Cubic YCr4Ni3O12 from first principles

The starting structure is that of YFe4Cu3O12 (Im-3), with Cu replaced by Ni, and Fe replaced by Cr.

Method
VASP relaxed the atoms and the lattice in PBE+U, with PBE PAW potentials (O, Cr_pv, Ni_pv, Y_sv), a 520 eV cutoff, Gaussian smearing of 0.05 eV, U = 3.7 eV on Cr d, U = 6.2 eV on Ni d and 5×5×5 k-points along the computed cell's own vectors. r2SCAN was run once at that geometry, with no U, from the same starting spins. Its potential for Cr has the 3p shell in the core. The spins are collinear and spin–orbit coupling is left out, so no moment has an orbital part. An atom's moment is the part within a sphere round it, so the atoms' moments needn't add up to the cell's. In a test, such moments on V to Ni lay typically 0.2 to 0.4 μB from measured ordered moments. In a test, a search of spin orders like the one below ended with antiparallel spins for three in four known antiferromagnets, and with parallel ones for seven in eight ferromagnets.

Computing times, on virtual CPUs of a shared Intel Xeon server
Method | k-points | Work | Runs | Total CPU time
PBE+U (VASP) | 5×5×5 | 1 cell of 20 atoms, relaxed | 13 | 13 h
r2SCAN (VASP) | 5×5×5 | 1 cell of 20 atoms, fixed geometry | 1 | 34 min
A total includes any relaxation, mostly from another method's geometry, and further runs for band edges, spin states, other properties or references, whose cells and meshes can differ.

The PBE+U formation energy is against the pure elements, each relaxed by the same method but with no U on Cr or Ni. It includes the fitted corrections of Wang et al. (2021) that the Materials Project uses: −0.687 eV for each O, −1.999 eV for each Cr and −2.541 eV for each Ni. In a test on known compounds, such values lay typically 0.05 eV per atom from measured enthalpies, and over 0.18 in one case of ten. It doesn't show whether the crystal is stable against other compounds.

Structure
The crystal is cubic, Im-3 (No. 204), with a = 7.399 Å. These and the sites are of the conventional cell, and the computed one has 20 atoms.

Element | Site | Position | Spin moment in PBE+U (μB) | Spin moment in r2SCAN (μB)
O | 24g | 0, 0.1713, 0.3051 | −0.08 | 0.01
Cr | 8c | 1/4, 1/4, 1/4 | 2.80 | 2.70
Ni | 6b | 0, 0, 1/2 | 1.46 | 1.20
Y | 2a | 0, 0, 0 | 0.02 | 0.01

Results
Property | Method and value
Net spin moment of the 20-atom cell | PBE+U gives 15.00 μB, r2SCAN gives 14.97 μB
Formation energy | PBE+U gives −2.016 eV/atom
Volume | PBE+U gives 10.13 Å³ per atom

In PBE+U the state given has parallel spins, and a gap at the computed k-points. Its spins started with sizes of 4 μB on Cr and 1 μB on Ni. The crystal was first relaxed from a start with parallel spins, and two other patterns of signs were then tried at that geometry. The first state is the one given. The nearest other had antiparallel spins that don't cancel, with a net moment of 1.01 μB for this cell, and lay 21 meV per atom of Cr or Ni above it. An order that wasn't tried may lie lower. The relaxation kept the symmetry of the atoms and their starting spins. Any distortions of under 0.02 Å were then averaged out.